Crystal record: Mn10PbSi (C2/m)

Mn10PbSi was modelled from Ti5Si (Cmmm) by replacing 50% of the Si by Pb in an ordered pattern, then replacing Ti by Mn.

The geometry is from r2SCAN (our DFT code, 500 eV cutoff) under symmetry constraints. Values from the hybrid HSE12s (our DFT code) follow a separate relaxation.

Computing times, on virtual CPUs of a shared AMD EPYC server
Method | k-points | One run
r2SCAN (our DFT code) | 6×6×5 | 2.2 min on 4 CPUs
r2SCAN (our DFT code, second run) | 6×6×5 | 83 s on 2 CPUs
HSE12s (our DFT code) | 6×6×5 | 1.9 min on 16 CPUs
One run is the wall time to compute the 12-atom cell from scratch, at fixed geometry with those k-points, plus any analysis of its bands, orbitals and charges, which differs between methods.

r2SCAN tends to overstate a metal's moments. The formation energy's elemental references include antiferromagnetic fcc Mn. HSE12s tends to make a metal's bands too wide and its moments too large, so a GGA is often nearer to measurement. HSE12s is a refit of the screened hybrid HSE06, with more exact exchange of half the range. The density of states is a broadened average over interpolated bands, and can be 20% or more from the value at the Fermi level itself. Bulk Mn10PbSi was computed with parallel spins. At its relaxed geometry under PBEsol, the lower of two antiparallel starts ends within 15 meV per magnetic atom, so the true order is left open. That test may not hold for r2SCAN, which finds much larger moments.

The crystal is monoclinic (C2/m). Its primitive cell in POSCAR format:
Mn10PbSi
1.0
4.0197 0.0023 4.0192
-4.0197 -0.0023 4.0192
2.0009 -5.7325 0
Pb Si Mn
1 1 10
Direct
0.5 0 0
0 0.5 0
0 0 0
0.5 0.5 0
0.1535 0.8274 0.3476
0.6726 0.3465 0.3476
0.3274 0.6535 0.6524
0.8465 0.1726 0.6524
0.3232 0.1768 0.6555
0.8467 0.6533 0.6712
0.6768 0.8232 0.3445
0.1533 0.3467 0.3288

Property | Method and value
Formation energy (eV/atom) | r2SCAN gives 0.104
Spin moment per atom (μB) | r2SCAN gives 3.06, HSE12s gives 3.72
Volume per atom (Å³) | r2SCAN gives 15.44, HSE12s gives 19.10
Density of states within 0.4 eV of E_F (states/eV per atom) | r2SCAN gives 0.69, HSE12s gives 0.36

It has no band gap in r2SCAN, and the states at the Fermi level are mainly Mn d. It has none in HSE12s either. Local-orbital BLYP in the program SIESTA disagrees on the density of states within 0.4 eV of E_F, giving 1.20 states/eV per atom. BEEF-vdW in the program VASP disagrees on the density of states within 0.4 eV of E_F, giving 1.08 states/eV per atom. The hybrid HSE06 in our DFT code has no result, as its relaxation didn't settle in 14 steps. The machine-learned potential SevenNet-0 has no result, as it relaxes the crystal to another structure.

At 0 K, r2SCAN finds no imaginary vibration at the zone centre. In r2SCAN it is unstable against its elements.